Relaxed structures: Al2SiO5

In Al2SiO5, one Al atom in 8 (site 4 of 4) was replaced by Mn, Sb or Au. All runs used one cell of 32 atoms, in which the atoms and the lattice relaxed.

Al2SiO5 (P-1), relaxed in N12 (VASP):
{"group": "P-1", "cell": {"a": 5.537, "b": 7.077, "c": 7.802, "alpha": 73.98, "beta": 89.92, "gamma": 78.87}, "sites": [["Al", "2i", 0.0422, 0.3249, 0.2962], ["Al", "2i", 0.1404, 0.9007, 0.3863], ["Al", "2i", 0.3354, 0.1119, 0.0829], ["Al", "2i", 0.45, 0.7037, 0.6985], ["O", "2i", 0.0339, 0.2898, 0.0539], ["O", "2i", 0.0724, 0.2809, 0.5549], ["O", "2i", 0.1387, 0.8783, 0.6303], ["O", "2i", 0.1682, 0.8906, 0.1532], ["O", "2i", 0.255, 0.5017, 0.7231], ["O", "2i", 0.256, 0.4976, 0.2295], ["O", "2i", 0.319, 0.1225, 0.3146], ["O", "2i", 0.3718, 0.1107, 0.8536], ["O", "2i", 0.434, 0.7182, 0.9343], ["O", "2i", 0.4552, 0.7262, 0.4549], ["Si", "2i", 0.2066, 0.7039, 0.0648], ["Si", "2i", 0.311, 0.291, 0.6682]]}

Al2SiO5 (P-1), relaxed in r2SCAN+rVV10 (our DFT code):
{"group": "P-1", "cell": {"a": 5.559, "b": 7.109, "c": 7.835, "alpha": 105.99, "beta": 90.02, "gamma": 101.1}, "sites": [["Al", "2i", 0.0419, 0.6752, 0.296], ["Al", "2i", 0.1405, 0.0995, 0.3864], ["Al", "2i", 0.3357, 0.8885, 0.083], ["Al", "2i", 0.4504, 0.2971, 0.6988], ["O", "2i", 0.0348, 0.708, 0.0534], ["O", "2i", 0.0703, 0.7168, 0.5543], ["O", "2i", 0.1395, 0.121, 0.6311], ["O", "2i", 0.166, 0.1079, 0.152], ["O", "2i", 0.2558, 0.4992, 0.7259], ["O", "2i", 0.2559, 0.5015, 0.2318], ["O", "2i", 0.3198, 0.8781, 0.3158], ["O", "2i", 0.3708, 0.8913, 0.8531], ["O", "2i", 0.4361, 0.2841, 0.9358], ["O", "2i", 0.4543, 0.2759, 0.4545], ["Si", "2i", 0.2065, 0.2965, 0.0651], ["Si", "2i", 0.3106, 0.7087, 0.6683]]}

Mn substituting for Al (site 4 of 4) in Al2SiO5 (P-1), 1 in 8, spin-polarized, relaxed in HSE06 (our DFT code):
32
Lattice="5.6336 0.0411 0.0146 1.4394 7.0537 0.023 0.0402 2.2429 7.5474" pbc="T T T"
O 0.605 2.163 0.422
O 3.597 2.165 0.508
Si 2.189 5.129 0.525
Al 2.066 0.986 0.632
O 4.836 6.636 1.131
O 2.24 6.637 1.176
O 2.162 4.031 1.753
O 4.93 4.168 2.112
Al 0.716 2.942 2.235
Al 3.53 2.793 2.286
O 1.985 1.576 2.371
Si 4.923 5.765 2.519
O 5.043 1.733 2.803
Al 2.079 7.221 2.919
O 3.606 6.134 3.412
O 6.26 6.119 3.377
O 3.455 3.187 4.121
O 0.822 3.177 4.184
Al 4.989 2.146 4.642
O 2.076 7.584 4.756
Si 2.155 3.527 5.053
O 5.255 7.836 5.212
Al 6.396 6.387 5.344
Mn 3.558 6.548 5.303
O 2.048 5.08 5.498
O 4.964 5.32 5.853
O 4.895 2.741 6.411
O 2.304 2.681 6.455
Al 5.098 8.377 6.946
Si 4.942 4.228 7.092
O 3.55 7.202 7.12
O 6.535 7.185 7.19

Mn substituting for Al (site 4 of 4) in Al2SiO5 (P-1), 1 in 8, spin-polarized, relaxed in PBEsol (our DFT code):
32
Lattice="5.6381 0.0388 0.0081 1.4376 7.0678 0.0204 0.0306 2.2465 7.5673" pbc="T T T"
O 0.608 2.179 0.422
O 3.589 2.174 0.501
Si 2.187 5.137 0.523
Al 2.065 0.988 0.629
O 4.84 6.656 1.127
O 2.231 6.658 1.169
O 2.162 4.043 1.765
O 4.925 4.172 2.102
Al 0.713 2.952 2.238
Al 3.529 2.796 2.289
O 1.987 1.577 2.381
Si 4.921 5.775 2.52
O 5.042 1.728 2.802
Al 2.078 7.237 2.924
O 3.593 6.142 3.417
O 6.267 6.121 3.385
O 3.462 3.199 4.128
O 0.814 3.194 4.187
Al 4.99 2.151 4.65
O 2.074 7.608 4.775
Si 2.154 3.535 5.065
O 5.245 7.847 5.208
Mn 3.552 6.56 5.312
Al 6.392 6.393 5.351
O 2.049 5.093 5.528
O 4.953 5.321 5.847
O 4.897 2.734 6.427
O 2.294 2.672 6.468
Al 5.086 8.385 6.956
Si 4.932 4.234 7.103
O 3.55 7.206 7.137
O 6.521 7.184 7.198

Mn substituting for Al (site 4 of 4) in Al2SiO5 (P-1), 1 in 8, spin-polarized, relaxed in r2SCAN (our DFT code):
32
Lattice="5.6301 0.0392 0.0112 1.4361 7.0546 0.0212 0.0349 2.2424 7.5535" pbc="T T T"
O 0.606 2.168 0.421
O 3.591 2.168 0.502
Si 2.184 5.128 0.526
Al 2.064 0.986 0.63
O 4.835 6.64 1.128
O 2.231 6.641 1.171
O 2.158 4.034 1.759
O 4.924 4.166 2.103
Al 0.713 2.944 2.235
Al 3.525 2.793 2.286
O 1.984 1.575 2.375
Si 4.918 5.764 2.515
O 5.036 1.728 2.801
Al 2.075 7.221 2.918
O 3.593 6.127 3.402
O 6.254 6.113 3.378
O 3.453 3.193 4.123
O 0.816 3.184 4.184
Al 4.982 2.148 4.644
O 2.07 7.591 4.761
Si 2.15 3.528 5.056
O 5.244 7.835 5.208
Al 6.386 6.384 5.344
Mn 3.55 6.545 5.305
O 2.043 5.08 5.51
O 4.958 5.311 5.847
O 4.891 2.735 6.417
O 2.295 2.675 6.457
Al 5.086 8.372 6.948
Si 4.933 4.225 7.095
O 3.548 7.198 7.135
O 6.521 7.178 7.191

Mn substituting for Al (site 4 of 4) in Al2SiO5 (P-1), 1 in 8, spin-polarized, relaxed in N12 (VASP):
32
Lattice="5.5907 0.0379 0.0123 1.4248 7.0078 0.0221 0.0358 2.2283 7.5056" pbc="T T T"
O 0.598 2.145 0.424
O 3.571 2.145 0.508
Si 2.168 5.095 0.521
Al 2.05 0.98 0.627
O 4.795 6.586 1.12
O 2.22 6.592 1.17
O 2.144 4 1.737
O 4.892 4.138 2.106
Al 0.71 2.926 2.221
Al 3.501 2.768 2.274
O 1.97 1.564 2.357
Si 4.883 5.727 2.502
O 5.003 1.717 2.786
Al 2.06 7.175 2.902
O 3.572 6.1 3.384
O 6.208 6.08 3.358
O 3.424 3.16 4.095
O 0.814 3.151 4.158
Al 4.946 2.134 4.614
O 2.054 7.539 4.731
Si 2.136 3.503 5.024
O 5.21 7.782 5.179
Al 6.339 6.337 5.312
Mn 3.525 6.509 5.27
O 2.026 5.047 5.461
O 4.923 5.282 5.824
O 2.286 2.668 6.42
O 4.851 2.722 6.37
Al 5.048 8.315 6.905
Si 4.898 4.196 7.052
O 6.478 7.139 7.144
O 3.517 7.162 7.08

Mn substituting for Al (site 4 of 4) in Al2SiO5 (P-1), 1 in 8, spin-polarized, relaxed in r2SCAN+rVV10 (our DFT code):
32
Lattice="5.6156 0.038 0.0083 1.431 7.0363 0.0201 0.0305 2.2362 7.5379" pbc="T T T"
O 0.607 2.169 0.42
O 3.576 2.166 0.495
Si 2.177 5.113 0.523
Al 2.059 0.983 0.628
O 4.824 6.628 1.124
O 2.219 6.628 1.163
O 2.15 4.027 1.761
O 4.907 4.153 2.089
Al 0.71 2.938 2.23
Al 3.514 2.785 2.28
O 1.98 1.569 2.374
Si 4.902 5.747 2.508
O 5.019 1.718 2.789
Al 2.067 7.203 2.911
O 3.576 6.105 3.392
O 6.239 6.091 3.372
O 3.447 3.19 4.114
O 0.808 3.182 4.171
Al 4.969 2.141 4.632
O 2.062 7.578 4.754
Si 2.142 3.519 5.045
O 5.222 7.814 5.188
Al 6.365 6.366 5.329
Mn 3.538 6.527 5.292
O 2.037 5.068 5.507
O 4.94 5.291 5.824
O 2.282 2.661 6.441
O 4.878 2.722 6.404
Al 5.066 8.348 6.931
Si 4.916 4.213 7.077
O 3.538 7.173 7.123
O 6.496 7.151 7.17

Sb substituting for Al (site 4 of 4) in Al2SiO5 (P-1), 1 in 8, relaxed in HSE06 (our DFT code):
32
Lattice="5.7421 0.0299 0.1247 1.4516 7.1272 0.0815 0.1832 2.3007 7.7628" pbc="T T T"
O 0.621 2.166 0.457
O 3.698 2.202 0.574
Al 2.134 1.026 0.652
Si 2.323 5.234 0.743
O 2.311 6.774 1.313
O 5.017 6.796 1.298
O 2.23 4.085 1.93
Al 0.748 3.005 2.311
O 5.065 4.239 2.316
O 2.03 1.634 2.414
Al 3.623 2.824 2.409
Si 5.012 5.86 2.646
O 5.15 1.806 2.944
Al 2.13 7.385 2.999
O 6.335 6.213 3.546
O 3.678 6.252 3.488
O 3.537 3.122 4.305
O 0.887 3.152 4.318
Al 5.115 2.165 4.848
O 1.975 7.714 4.786
Si 2.217 3.489 5.217
Al 6.541 6.361 5.385
O 2.082 5.086 5.503
O 5.465 7.873 5.642
Sb 3.642 6.662 5.673
O 5.307 5.283 6.161
O 2.413 2.77 6.672
O 5.08 2.765 6.689
Si 5.227 4.236 7.423
Al 5.508 8.417 7.414
O 1.239 7.32 7.528
O 3.948 7.377 7.778

Sb substituting for Al (site 4 of 4) in Al2SiO5 (P-1), 1 in 8, relaxed in PBEsol (our DFT code):
32
Lattice="5.7619 0.0287 0.0908 1.4554 7.1326 0.0422 0.1384 2.2691 7.729" pbc="T T T"
O 0.648 2.164 0.489
O 3.718 2.189 0.569
Si 2.272 5.211 0.63
Al 2.142 1.007 0.677
O 2.236 6.763 1.211
O 5.002 6.774 1.223
O 2.209 4.077 1.847
O 5.075 4.203 2.229
Al 0.755 2.98 2.295
O 2.049 1.609 2.432
Al 3.626 2.826 2.376
Si 4.999 5.825 2.578
O 5.161 1.784 2.921
Al 2.031 7.32 2.944
O 3.575 6.151 3.311
O 6.294 6.206 3.528
O 0.895 3.173 4.297
O 3.561 3.179 4.269
Al 5.143 2.18 4.807
O 2 7.706 4.762
Si 2.233 3.499 5.201
Al 6.59 6.43 5.531
Sb 3.699 6.602 5.463
O 5.464 7.934 5.512
O 2.101 5.094 5.569
O 5.345 5.259 6.142
O 2.44 2.725 6.648
O 5.093 2.74 6.645
Al 5.391 8.458 7.263
Si 5.217 4.21 7.391
O 6.888 7.272 7.449
O 3.842 7.336 7.586

Sb substituting for Al (site 4 of 4) in Al2SiO5 (P-1), 1 in 8, relaxed in r2SCAN (our DFT code):
32
Lattice="5.7447 0.0287 0.1203 1.4508 7.1251 0.0776 0.1769 2.2969 7.7615" pbc="T T T"
O 0.626 2.172 0.457
O 3.698 2.204 0.568
Al 2.135 1.024 0.652
Si 2.316 5.228 0.733
O 2.301 6.773 1.299
O 5.018 6.794 1.293
O 2.227 4.085 1.928
Al 0.747 3.003 2.309
O 5.065 4.233 2.304
O 2.031 1.629 2.418
Al 3.623 2.823 2.406
Si 5.01 5.854 2.641
O 5.149 1.798 2.938
Al 2.121 7.375 2.993
O 3.662 6.233 3.469
O 6.333 6.205 3.544
O 3.541 3.131 4.303
O 0.885 3.157 4.314
Al 5.117 2.167 4.845
O 1.974 7.714 4.785
Si 2.217 3.487 5.216
Al 6.541 6.362 5.392
O 2.078 5.083 5.514
O 5.464 7.877 5.63
Sb 3.641 6.656 5.661
O 5.309 5.275 6.153
O 2.414 2.758 6.67
O 5.084 2.759 6.688
Si 5.225 4.234 7.42
Al 5.498 8.416 7.403
O 1.223 7.305 7.515
O 3.94 7.367 7.771

Sb substituting for Al (site 4 of 4) in Al2SiO5 (P-1), 1 in 8, relaxed in N12 (VASP):
32
Lattice="5.7092 0.0266 0.1175 1.4396 7.076 0.0713 0.1724 2.2755 7.7082" pbc="T T T"
O 0.622 2.143 0.47
O 3.685 2.174 0.581
Al 2.124 1.013 0.653
Si 2.288 5.189 0.711
O 2.279 6.718 1.285
O 4.971 6.726 1.269
O 2.212 4.047 1.891
Al 0.746 2.979 2.288
O 5.036 4.195 2.289
O 2.022 1.614 2.402
Al 3.6 2.794 2.392
Si 4.97 5.805 2.615
O 5.125 1.783 2.928
Al 2.097 7.319 2.966
O 3.621 6.183 3.413
O 6.271 6.17 3.526
O 0.887 3.129 4.289
O 3.517 3.105 4.271
Al 5.091 2.153 4.815
O 1.969 7.652 4.753
Si 2.208 3.465 5.181
Al 6.5 6.32 5.369
O 2.069 5.054 5.471
Sb 3.624 6.6 5.585
O 5.436 7.832 5.581
O 5.29 5.243 6.139
O 5.046 2.741 6.64
O 2.405 2.754 6.629
Al 5.446 8.355 7.333
Si 5.194 4.197 7.377
O 6.905 7.28 7.569
O 3.881 7.318 7.669

Sb substituting for Al (site 4 of 4) in Al2SiO5 (P-1), 1 in 8, relaxed in r2SCAN+rVV10 (our DFT code):
32
Lattice="5.7328 0.0293 0.1121 1.4487 7.1063 0.0718 0.1664 2.287 7.7314" pbc="T T T"
O 0.63 2.171 0.456
O 3.686 2.203 0.557
Al 2.132 1.019 0.652
Si 2.305 5.209 0.713
O 2.281 6.754 1.277
O 5.009 6.781 1.281
O 2.216 4.075 1.915
Al 0.744 2.991 2.298
O 5.053 4.218 2.279
O 2.028 1.618 2.414
Al 3.612 2.818 2.389
Si 4.997 5.834 2.624
O 5.132 1.787 2.915
Al 2.101 7.348 2.975
O 3.639 6.202 3.441
O 6.317 6.184 3.532
O 3.536 3.136 4.281
O 0.879 3.155 4.292
Al 5.104 2.165 4.818
O 1.969 7.701 4.765
Si 2.211 3.476 5.195
Al 6.531 6.357 5.392
O 2.07 5.066 5.515
Sb 3.633 6.633 5.622
O 5.441 7.865 5.585
O 5.292 5.256 6.116
O 2.411 2.732 6.644
O 5.075 2.748 6.657
Si 5.206 4.222 7.385
Al 5.464 8.402 7.355
O 1.204 7.269 7.457
O 3.924 7.339 7.736

Au substituting for Al (site 4 of 4) in Al2SiO5 (P-1), 1 in 8, spin-polarized, relaxed in HSE06 (our DFT code):
32
Lattice="5.6863 0.0175 0.0603 1.4229 7.077 0.0266 0.0929 2.2436 7.6553" pbc="T T T"
O 0.62 2.143 0.46
O 3.649 2.156 0.546
Si 2.208 5.152 0.576
Al 2.096 0.986 0.66
O 2.216 6.677 1.194
O 4.888 6.675 1.179
O 2.167 4.037 1.794
O 4.986 4.162 2.18
Al 3.566 2.794 2.336
Al 0.727 2.952 2.268
O 2.007 1.587 2.404
Si 4.932 5.769 2.551
O 5.085 1.747 2.874
Al 2.033 7.25 2.934
O 3.539 6.105 3.327
O 6.236 6.136 3.457
O 3.502 3.159 4.209
O 0.861 3.177 4.254
Al 5.058 2.152 4.733
O 1.973 7.649 4.742
Si 2.197 3.492 5.138
Al 6.475 6.385 5.449
Au 3.626 6.523 5.404
O 5.31 7.836 5.389
O 2.068 5.079 5.529
O 5.189 5.239 6.032
O 4.975 2.708 6.544
O 2.365 2.698 6.567
Al 5.216 8.375 7.131
Si 5.071 4.178 7.272
O 6.693 7.198 7.333
O 3.7 7.234 7.409

Au substituting for Al (site 4 of 4) in Al2SiO5 (P-1), 1 in 8, spin-polarized, relaxed in PBEsol (our DFT code):
32
Lattice="5.6971 0.0282 0.055 1.4387 7.1038 0.03 0.0898 2.2566 7.6706" pbc="T T T"
O 0.628 2.163 0.462
O 3.65 2.177 0.539
Si 2.224 5.174 0.578
Al 2.104 0.993 0.659
O 2.226 6.714 1.19
O 4.912 6.718 1.181
O 2.178 4.058 1.807
O 4.998 4.184 2.176
Al 3.573 2.813 2.338
Al 0.733 2.967 2.271
O 2.017 1.594 2.414
Si 4.947 5.799 2.558
O 5.096 1.76 2.873
Al 2.044 7.281 2.94
O 3.535 6.12 3.328
O 6.261 6.168 3.466
O 3.515 3.193 4.213
O 0.862 3.191 4.252
Al 5.067 2.187 4.739
O 1.995 7.681 4.768
Si 2.199 3.507 5.15
Au 3.634 6.555 5.418
O 5.35 7.888 5.381
Al 6.494 6.422 5.459
O 2.049 5.087 5.576
O 5.195 5.271 6.021
O 2.374 2.693 6.58
O 4.994 2.732 6.555
Al 5.234 8.42 7.137
Si 5.079 4.211 7.281
O 6.71 7.233 7.342
O 3.733 7.263 7.437

Au substituting for Al (site 4 of 4) in Al2SiO5 (P-1), 1 in 8, spin-polarized, relaxed in r2SCAN (our DFT code):
32
Lattice="5.6897 0.0178 0.0602 1.4242 7.0812 0.0263 0.0928 2.2447 7.6605" pbc="T T T"
O 0.623 2.149 0.46
O 3.649 2.162 0.541
Si 2.211 5.154 0.579
Al 2.097 0.988 0.659
O 2.214 6.685 1.19
O 4.896 6.685 1.182
O 2.168 4.041 1.801
O 4.989 4.164 2.176
Al 3.567 2.796 2.337
Al 0.728 2.956 2.269
O 2.009 1.587 2.408
Si 4.934 5.772 2.552
O 5.086 1.746 2.872
Al 2.032 7.254 2.934
O 3.53 6.099 3.317
O 6.238 6.137 3.462
O 3.507 3.168 4.212
O 0.86 3.182 4.253
Al 5.061 2.158 4.737
O 1.97 7.66 4.742
Si 2.197 3.492 5.142
Au 3.627 6.527 5.409
O 5.319 7.846 5.392
O 2.062 5.076 5.541
Al 6.479 6.388 5.45
O 5.198 5.235 6.031
O 2.365 2.692 6.571
O 4.982 2.708 6.552
Al 5.222 8.379 7.138
Si 5.075 4.181 7.276
O 6.701 7.198 7.337
O 3.714 7.236 7.43

Au substituting for Al (site 4 of 4) in Al2SiO5 (P-1), 1 in 8, spin-polarized, relaxed in N12 (VASP):
32
Lattice="5.6556 0.0191 0.0648 1.4174 7.0403 0.0298 0.0994 2.2342 7.6217" pbc="T T T"
O 0.616 2.125 0.466
O 3.634 2.141 0.552
Si 2.201 5.127 0.581
Al 2.086 0.984 0.657
O 2.209 6.644 1.195
O 4.866 6.64 1.179
O 2.158 4.011 1.784
O 4.965 4.141 2.185
Al 3.548 2.774 2.331
Al 0.728 2.94 2.257
O 2 1.581 2.392
Si 4.907 5.742 2.544
O 5.061 1.741 2.865
Al 2.023 7.216 2.92
O 3.514 6.078 3.298
O 6.198 6.115 3.447
O 3.483 3.136 4.192
O 0.862 3.151 4.235
Al 5.032 2.15 4.717
O 1.956 7.615 4.714
Si 2.187 3.468 5.116
Al 6.445 6.35 5.423
Au 3.611 6.493 5.385
O 5.301 7.805 5.381
O 2.047 5.045 5.491
O 5.182 5.217 6.026
O 2.36 2.695 6.543
O 4.95 2.702 6.518
Al 5.202 8.329 7.112
Si 5.053 4.157 7.249
O 6.675 7.172 7.31
O 3.698 7.212 7.396

Au substituting for Al (site 4 of 4) in Al2SiO5 (P-1), 1 in 8, spin-polarized, relaxed in r2SCAN+rVV10 (our DFT code):
32
Lattice="5.6764 0.0175 0.0568 1.4205 7.0625 0.0248 0.0882 2.2381 7.6404" pbc="T T T"
O 0.624 2.15 0.459
O 3.635 2.161 0.532
Si 2.205 5.138 0.574
Al 2.092 0.985 0.656
O 2.203 6.67 1.181
O 4.887 6.673 1.177
O 2.161 4.034 1.8
O 4.974 4.151 2.16
Al 3.557 2.789 2.329
Al 0.725 2.949 2.263
O 2.006 1.58 2.407
Si 4.92 5.756 2.544
O 5.069 1.736 2.858
Al 2.023 7.235 2.924
O 3.513 6.076 3.305
O 6.225 6.115 3.454
O 0.853 3.181 4.237
O 3.501 3.167 4.2
Al 5.047 2.153 4.721
O 1.965 7.647 4.732
Si 2.19 3.483 5.127
Al 6.462 6.372 5.438
Au 3.616 6.509 5.391
O 5.3 7.827 5.368
O 2.055 5.062 5.539
O 5.182 5.214 6.002
O 4.972 2.695 6.535
O 2.354 2.675 6.551
Al 5.203 8.357 7.114
Si 5.059 4.171 7.254
O 6.677 7.17 7.309
O 3.705 7.209 7.412
